Relaxed structures: MgBeSn2P4

In MgBeSn2P4, every Sn atom was replaced by Ge or Pb. Each began in the structure of MgBeSn2P4, and the atoms and the lattice relaxed within its symmetry.

MgBeSn2P4 (I-4), relaxed in MS1 (VASP):
{"group": "I-4", "cell": {"a": 5.618, "c": 11.37}, "sites": [["Be", "2d", 0, 0.5, 0.75], ["Mg", "2a", 0, 0, 0], ["P", "8g", 0.2243, 0.2743, 0.8654], ["Sn", "2b", 0, 0, 0.5], ["Sn", "2c", 0, 0.5, 0.25]]}

MgBeGe2P4 (I-4), relaxed in MS1 (VASP):
{"group": "I-4", "cell": {"a": 5.432, "c": 10.699}, "sites": [["Be", "2d", 0, 0.5, 0.75], ["Ge", "2b", 0, 0, 0.5], ["Ge", "2c", 0, 0.5, 0.25], ["Mg", "2a", 0, 0, 0], ["P", "8g", 0.2271, 0.7522, 0.6341]]}

MgBePb2P4 (I-4), relaxed in MS1 (VASP):
{"group": "I-4", "cell": {"a": 5.698, "c": 11.633}, "sites": [["Be", "2d", 0, 0.5, 0.75], ["Mg", "2a", 0, 0, 0], ["P", "8g", 0.2103, 0.2758, 0.8652], ["Pb", "2b", 0, 0, 0.5], ["Pb", "2c", 0, 0.5, 0.25]]}

MgBeGe2P4 (I-4), held on the lattice of MgBeSn2P4, relaxed in r2SCAN (our DFT code):
{"group": "I-4", "cell": {"a": 5.611, "c": 11.343}, "sites": [["Be", "2d", 0, 0.5, 0.75], ["Ge", "2b", 0, 0, 0.5], ["Ge", "2c", 0, 0.5, 0.25], ["Mg", "2a", 0, 0, 0], ["P", "8g", 0.2297, 0.7551, 0.6333]]}

MgBeGe2P4 (I-4), held on the lattice of MgBeSn2P4, relaxed in PBEsol (our DFT code):
{"group": "I-4", "cell": {"a": 5.579, "c": 11.319}, "sites": [["Be", "2d", 0, 0.5, 0.75], ["Ge", "2b", 0, 0, 0.5], ["Ge", "2c", 0, 0.5, 0.25], ["Mg", "2a", 0, 0, 0], ["P", "8g", 0.2279, 0.7529, 0.6341]]}

MgBeGe2P4 (I-4), held on the lattice of MgBeSn2P4, relaxed in MS1 (VASP):
{"group": "I-4", "cell": {"a": 5.618, "c": 11.37}, "sites": [["Be", "2d", 0, 0.5, 0.75], ["Ge", "2b", 0, 0, 0.5], ["Ge", "2c", 0, 0.5, 0.25], ["Mg", "2a", 0, 0, 0], ["P", "8g", 0.2294, 0.7549, 0.6332]]}
